Relaxed structures: Co

Films of Co with (001) faces were cut to different thicknesses. Each has the bulk's composition, and bare surfaces. The in-plane lattice was held at the bulk's, and all atoms relaxed.

The (001) surface of Co (Fm-3m), 6.9 Å film, spin-polarized, relaxed in PBEsol (VASP):
4
Lattice="2.4496 0 0 0 2.4496 0 0 0 18.1975" pbc="T T F"
Co 1.225 1.225 6.558
Co 0 0 8.214
Co 1.225 1.225 9.983
Co 0 0 11.64
